Computed properties of U2N2Te (P-3m1)

U2N2Te was built from U2N2Se (P-3m1) by replacing Se by Te.

How was it computed?
We optimised the atoms and lattice with plane-wave PBEsol in our DFT code, keeping the symmetry. For comparison we relaxed it with the machine-learned potential MACE-MPA-0.

Computing times, on virtual CPUs of a shared AMD EPYC server
Method | k-points | One run
PBEsol (our DFT code) | 12×12×6 | 90 s on 1 CPU
r2SCAN (our DFT code) | 12×12×6 | 1.9 min on 1 CPU
HSE03 (VASP) | 7×7×3 | not given
MACE-MPA-0 | n/a | under 1 s on 1 CPU
One run is the wall time to compute the 5-atom cell from scratch, at fixed geometry with those k-points, plus any analysis of its bands, orbitals and charges, which differs between methods.

In compounds of U, Np and Pu the orbital moment opposes the spin and is usually the larger, so a spin moment doesn't compare with a measured moment. Several 5f metals to which DFT gives moments, such as δ-Pu and UAl2, really have no magnetic order. Spin-orbit coupling is strong in a 5f shell, and a method leaves it out unless its name or settings say otherwise. PBEsol: Without a Hubbard U, the 5f levels lie too near the Fermi level, and PBEsol's volumes for magnetic 5f compounds are typically 4 to 5% below the measured ones. The spins were started parallel, and another order may lie lower.

What does the calculation predict?
Method | Formation energy (eV/atom) | Spin moment per atom (μB) | Volume per atom (Å³) | Bulk modulus (GPa)
PBEsol | −1.263 | 0.76 | 18.30 | 125
MACE-MPA-0 | −1.331 | n/a | 19.08 | 116

It has no band gap in PBEsol, and the states at the Fermi level are mainly U f. r2SCAN-L in the program VASP has no result, as it failed a test of convergence. The hybrid HSE06 in the program VASP has no result, as it failed a test of convergence.

What has been measured?
A sample of this composition has been made, with a cell that fits I4/mmm (Benz et al., 1970).

What is known of its stability?
At 0 K, PBEsol finds no imaginary vibration at the zone centre.

Where are the atoms?
data_U2N2Te
_symmetry_space_group_name_H-M 'P-3m1'
_symmetry_Int_Tables_number 164
_cell_length_a 3.831
_cell_length_b 3.831
_cell_length_c 7.202
_cell_angle_alpha 90
_cell_angle_beta 90
_cell_angle_gamma 120
loop_
_atom_site_label
_atom_site_fract_x
_atom_site_fract_y
_atom_site_fract_z
N1 0.6667 0.3333 0.3802
Te1 0 0 0
U1 0.3333 0.6667 0.3095